WCuAl (P3112)

The starting structure is that of WAl2 (P6_422), with half of the Al replaced by Cu in one ordered arrangement.

Method
r2SCAN: meta-GGA DFT (our DFT code), gave the structure
HSE06: hybrid DFT (our DFT code), relaxed for itself
PBEsol: plane-wave DFT (our DFT code), relaxed for itself
HISS+SOC: hybrid DFT (our DFT code), relaxed for itself

Computing times, on virtual CPUs of a shared AMD EPYC server
Method | k-points | One run
r2SCAN (our DFT code) | 7×7×5 | 57 s on 1 CPU
r2SCAN (VASP) | 7×7×5 | not given
PBEsol (our DFT code) | 7×7×5 | 30 s on 1 CPU
mBEEF (VASP) | 7×7×5 | not given
r2SCAN+D3(BJ)+SOC (our DFT code) | 7×7×5 | 1.7 min on 1 CPU
HSE06 (our DFT code) | 7×7×5 | 87 s on 4 CPUs
HISS+SOC (our DFT code) | 7×7×5 | 3.6 min on 16 CPUs
One run is the wall time to compute the 9-atom cell from scratch, at fixed geometry with those k-points, plus any analysis of its bands, orbitals and charges, which differs between methods.

HSE06 tends to make a metal's bands too wide and its moments too large, so a GGA is often nearer to measurement. HISS+SOC tends to make a metal's bands too wide and its moments too large, so a GGA is often nearer to measurement. HISS is a doubly range-separated hybrid on PBE, with exact exchange only at middle range. The density of states is a broadened average over interpolated bands, and can be 20% or more from the value at the Fermi level itself.

Properties
Method | Formation energy (eV/atom) | Volume per atom (Å³) | Density of states at E_F (states/eV per atom) | Highest phonon at Γ (cm⁻¹)
r2SCAN | 0.216 | 14.21 | 0.54 | n/a
HSE06 | 0.265 | 14.36 | 0.33 | 362
PBEsol | 0.203 | 14.07 | 0.62 | 363
HISS+SOC | n/a | 14.29 | 0.27 | n/a

It has no band gap in r2SCAN. It has none in HSE06 or HISS+SOC either. The machine-learned potential SevenNet-l3i5 disagrees on the formation energy, giving 0.046 eV/atom.

Stability
At 0 K, PBEsol finds an imaginary vibration in a supercell of 162 atoms, which may only come from too few k-points, though HSE06 finds no imaginary vibration at the zone centre. In r2SCAN it is unstable against its elements.

Structure
The crystal is trigonal (P3112). Its primitive cell in extended XYZ format, in Å:
9
Lattice="4.8134 0 0 -2.4067 4.1685 0 0 0 6.3733" pbc="T T T"
Al -0.871 3.282 5.311
Al 0.871 3.282 3.187
Al 0 1.773 1.062
Cu 2.407 3.286 1.062
Cu 4.049 0.441 5.311
Cu 0.764 0.441 3.187
W 3.206 1.851 3.187
W 1.607 1.851 5.311
W 2.407 0.466 1.062